Relaxed structures: CaBPO5

In CaBPO5, every P atom was replaced by N, As or Sb. Each began in the structure of CaBPO5, and the atoms and the lattice relaxed within its symmetry.

CaBPO5 (P3121), unstable to distortion according to a learned potential, relaxed in r2SCAN (VASP):
{"group": "P3_121", "cell": {"a": 6.626, "c": 6.727}, "sites": [["B", "3a", 0, 0.8976, "2/3"], ["Ca", "3a", 0, 0.3986, "2/3"], ["O", "3b", 0, 0.9518, "1/6"], ["O", "6c", 0.1363, 0.6025, 0.3191], ["O", "6c", 0.1581, 0.3503, 0.041], ["P", "3b", 0, 0.4184, "1/6"]]}

CaBPO5 (P3121), unstable to distortion according to a learned potential, relaxed in PBEsol (VASP):
{"group": "P3_121", "cell": {"a": 6.616, "c": 6.732}, "sites": [["B", "3a", 0, 0.897, "2/3"], ["Ca", "3a", 0, 0.3981, "2/3"], ["O", "3b", 0, 0.9514, "1/6"], ["O", "6c", 0.1373, 0.6051, 0.3207], ["O", "6c", 0.1594, 0.3515, 0.04], ["P", "3b", 0, 0.42, "1/6"]]}

CaBNO5 (P3121), unstable to distortion according to a learned potential, relaxed in PBEsol (VASP):
{"group": "P3_121", "cell": {"a": 6.419, "c": 6.561}, "sites": [["B", "3a", 0, 0.8966, "2/3"], ["Ca", "3a", 0, 0.3829, "2/3"], ["N", "3b", 0, 0.4208, "1/6"], ["O", "3b", 0, 0.9386, "1/6"], ["O", "6c", 0.1207, 0.5773, 0.3015], ["O", "6c", 0.1709, 0.3587, 0.0438]]}

CaBAsO5 (P3121), unstable to distortion according to a learned potential, relaxed in PBEsol (VASP):
{"group": "P3_121", "cell": {"a": 6.81, "c": 6.898}, "sites": [["As", "3b", 0, 0.4264, "1/6"], ["B", "3a", 0, 0.8958, "2/3"], ["Ca", "3a", 0, 0.407, "2/3"], ["O", "3b", 0, 0.9662, "1/6"], ["O", "6c", 0.1453, 0.6186, 0.3395], ["O", "6c", 0.1619, 0.3508, 0.0225]]}

CaBSbO5 (P3121), unstable to distortion according to a learned potential, relaxed in PBEsol (VASP):
{"group": "P3_121", "cell": {"a": 6.98, "c": 7.148}, "sites": [["B", "3a", 0, 0.8958, "2/3"], ["Ca", "3a", 0, 0.4279, "2/3"], ["O", "3b", 0, 0.9783, "1/6"], ["O", "6c", 0.1589, 0.3454, 0.0081], ["O", "6c", 0.1665, 0.6289, 0.3609], ["Sb", "3b", 0, 0.4378, "1/6"]]}

CaBAsO5 (P3121), held on the lattice of CaBPO5, relaxed in r2SCAN (VASP):
{"group": "P3_121", "cell": {"a": 6.625, "c": 6.727}, "sites": [["As", "3b", 0, 0.4316, "1/6"], ["B", "3a", 0, 0.8941, "2/3"], ["Ca", "3a", 0, 0.4013, "2/3"], ["O", "3b", 0, 0.9577, "1/6"], ["O", "6c", 0.1419, 0.6187, 0.3476], ["O", "6c", 0.1674, 0.3559, 0.0278]]}

CaBAsO5 (P3121), held on the lattice of CaBPO5, relaxed in PBEsol (VASP):
{"group": "P3_121", "cell": {"a": 6.616, "c": 6.732}, "sites": [["As", "3b", 0, 0.4335, "1/6"], ["B", "3a", 0, 0.8936, "2/3"], ["Ca", "3a", 0, 0.4014, "2/3"], ["O", "3b", 0, 0.9574, "1/6"], ["O", "6c", 0.1429, 0.6204, 0.3502], ["O", "6c", 0.169, 0.3573, 0.0262]]}
